Relaxed structures: Sb2SeS2

Biaxial strain was applied to a sheet of Sb2SeS2 in its plane. Positive strain is tensile. Only the atoms relaxed in the strained cells.

A sheet of Sb2SeS2, relaxed in r2SCAN (VASP):
10
Lattice="0 3.8729 0 -11.1646 0 0 0 0 18.0761" pbc="T T F"
Se -7.706 0.968 6.413
Sb -5.949 2.905 7.325
S -10.635 2.905 7.479
Sb -9.37 0.968 8.531
S -4.173 0.968 8.565
S -6.991 2.905 9.511
Sb -1.794 2.905 9.545
S -0.53 0.968 10.597
Sb -5.216 0.968 10.751
Se -3.459 2.905 11.663

A sheet of Sb2SeS2, relaxed in LAK (VASP):
10
Lattice="0 3.9066 0 -11.889 0 0 0 0 18.0761" pbc="T T F"
Se -8.174 0.977 6.458
Sb -6.35 2.93 7.346
S -11.192 2.93 7.437
Sb -9.943 0.977 8.464
S -4.549 0.977 8.513
S -7.34 2.93 9.563
Sb -1.946 2.93 9.612
S -0.697 0.977 10.639
Sb -5.539 0.977 10.73
Se -3.715 2.93 11.619

A sheet of Sb2SeS2, -1.5% biaxial strain in its plane, relaxed in r2SCAN (VASP):
10
Lattice="0 3.8149 0 -10.9989 0 0 0 0 18.0761" pbc="T T F"
Se -7.576 0.954 6.343
Sb -5.826 2.861 7.302
S -10.55 2.861 7.412
Sb -9.251 0.954 8.458
S -4.083 0.954 8.607
S -6.916 2.861 9.469
Sb -1.748 2.861 9.618
S -0.449 0.954 10.664
Sb -5.173 0.954 10.775
Se -3.423 2.861 11.734

A sheet of Sb2SeS2, -1.5% biaxial strain in its plane, relaxed in PBEsol (Quantum ESPRESSO):
10
Lattice="0 3.8124 0 -10.3404 0 0 0 0 18.0761" pbc="T T F"
Se -7.123 0.953 6.223
Sb -5.472 2.859 7.274
S -10.084 2.859 7.403
Sb -8.736 0.953 8.457
S -3.721 0.953 8.645
S -6.62 2.859 9.431
Sb -1.604 2.859 9.619
S -0.256 0.953 10.673
Sb -4.869 0.953 10.802
Se -3.217 2.859 11.853

A sheet of Sb2SeS2, +1.5% biaxial strain in its plane, relaxed in r2SCAN (VASP):
10
Lattice="0 3.931 0 -11.3339 0 0 0 0 18.0761" pbc="T T F"
Se -7.838 0.983 6.484
Sb -6.072 2.948 7.352
S -10.73 2.948 7.547
S -4.268 0.983 8.52
Sb -9.496 0.983 8.598
Sb -1.838 2.948 9.478
S -7.066 2.948 9.556
S -0.604 0.983 10.529
Sb -5.262 0.983 10.724
Se -3.496 2.948 11.592

A sheet of Sb2SeS2, +1.5% biaxial strain in its plane, relaxed in PBEsol (Quantum ESPRESSO):
10
Lattice="0 3.9285 0 -10.6554 0 0 0 0 18.0761" pbc="T T F"
Se -7.365 0.982 6.368
Sb -5.689 2.946 7.325
S -10.206 2.946 7.508
Sb -8.954 0.982 8.59
S -3.892 0.982 8.569
S -6.763 2.946 9.508
Sb -1.701 2.946 9.486
S -0.45 0.982 10.568
Sb -4.966 0.982 10.751
Se -3.291 2.946 11.708

A sheet of Sb2SeS2, +3% biaxial strain in its plane, relaxed in r2SCAN (VASP):
10
Lattice="0 3.9891 0 -11.5014 0 0 0 0 18.0761" pbc="T T F"
Se -7.966 0.997 6.552
Sb -6.193 2.992 7.379
S -10.83 2.992 7.613
S -4.364 0.997 8.474
Sb -9.623 0.997 8.657
Sb -1.879 2.992 9.419
S -7.137 2.992 9.602
S -0.671 0.997 10.463
Sb -5.308 0.997 10.697
Se -3.536 2.992 11.524

A sheet of Sb2SeS2, +3% biaxial strain in its plane, relaxed in PBEsol (Quantum ESPRESSO):
10
Lattice="0 3.9865 0 -10.8129 0 0 0 0 18.0761" pbc="T T F"
Se -7.489 0.997 6.442
Sb -5.803 2.99 7.353
S -10.279 2.99 7.575
S -3.98 0.997 8.525
Sb -9.067 0.997 8.66
Sb -1.746 2.99 9.416
S -6.832 2.99 9.551
S -0.534 0.997 10.501
Sb -5.01 0.997 10.723
Se -3.324 2.99 11.634

A sheet of Sb2SeS2, +3% biaxial strain in its plane, relaxed in LAK (VASP):
10
Lattice="0 4.0242 0 -12.2432 0 0 0 0 18.0761" pbc="T T F"
Se -8.437 1.006 6.583
Sb -6.607 3.018 7.396
S -11.409 3.018 7.572
S -4.751 1.006 8.427
Sb -10.199 1.006 8.581
Sb -2.044 3.018 9.495
S -7.492 3.018 9.649
S -0.834 1.006 10.505
Sb -5.637 1.006 10.681
Se -3.807 3.018 11.494
